Relaxed structures: IrB2

Hydrostatic pressure was applied to IrB2. The atoms and the lattice relaxed at each pressure.

IrB2 (Pmmn), relaxed in TPSS (VASP):
{"group": "Pmmn", "origin": 2, "cell": {"a": 3.109, "b": 4.545, "c": 4.037}, "sites": [["B", "4e", 0.25, 0.0518, 0.6475], ["Ir", "2a", 0.25, 0.25, 0.1615]]}

IrB2 (Pmmn), at 5 GPa, relaxed in r2SCAN (VASP):
{"group": "Pmmn", "origin": 2, "cell": {"a": 3.127, "b": 4.51, "c": 4.006}, "sites": [["B", "4e", 0.25, 0.0504, 0.6502], ["Ir", "2a", 0.25, 0.25, 0.1639]]}

IrB2 (Pmmn), at 5 GPa, relaxed in PBEsol (VASP):
{"group": "Pmmn", "origin": 2, "cell": {"a": 3.103, "b": 4.494, "c": 3.996}, "sites": [["B", "4e", 0.25, 0.0497, 0.6493], ["Ir", "2a", 0.25, 0.25, 0.1619]]}

IrB2 (Pmmn), at 10 GPa, relaxed in r2SCAN (VASP):
{"group": "Pmmn", "origin": 2, "cell": {"a": 3.102, "b": 4.492, "c": 3.992}, "sites": [["B", "4e", 0.25, 0.0506, 0.6493], ["Ir", "2a", 0.25, 0.25, 0.1626]]}

IrB2 (Pmmn), at 10 GPa, relaxed in PBEsol (VASP):
{"group": "Pmmn", "origin": 2, "cell": {"a": 3.078, "b": 4.477, "c": 3.982}, "sites": [["B", "4e", 0.25, 0.05, 0.6484], ["Ir", "2a", 0.25, 0.25, 0.1607]]}

IrB2 (Pmmn), at 15 GPa, relaxed in r2SCAN (VASP):
{"group": "Pmmn", "origin": 2, "cell": {"a": 3.078, "b": 4.475, "c": 3.978}, "sites": [["B", "4e", 0.25, 0.0508, 0.6484], ["Ir", "2a", 0.25, 0.25, 0.1615]]}

IrB2 (Pmmn), at 15 GPa, relaxed in PBEsol (VASP):
{"group": "Pmmn", "origin": 2, "cell": {"a": 3.054, "b": 4.461, "c": 3.969}, "sites": [["B", "4e", 0.25, 0.0503, 0.6475], ["Ir", "2a", 0.25, 0.25, 0.1596]]}

IrB2 (Pmmn), at 20 GPa, relaxed in r2SCAN (VASP):
{"group": "Pmmn", "origin": 2, "cell": {"a": 3.054, "b": 4.459, "c": 3.966}, "sites": [["B", "4e", 0.25, 0.0511, 0.6475], ["Ir", "2a", 0.25, 0.25, 0.1604]]}

IrB2 (Pmmn), at 20 GPa, relaxed in PBEsol (VASP):
{"group": "Pmmn", "origin": 2, "cell": {"a": 3.03, "b": 4.447, "c": 3.957}, "sites": [["B", "4e", 0.25, 0.0506, 0.6467], ["Ir", "2a", 0.25, 0.25, 0.1585]]}

IrB2 (Pmmn), at 20 GPa, relaxed in TPSS (VASP):
{"group": "Pmmn", "origin": 2, "cell": {"a": 3.004, "b": 4.483, "c": 3.98}, "sites": [["B", "4e", 0.25, 0.053, 0.6439], ["Ir", "2a", 0.25, 0.25, 0.1566]]}
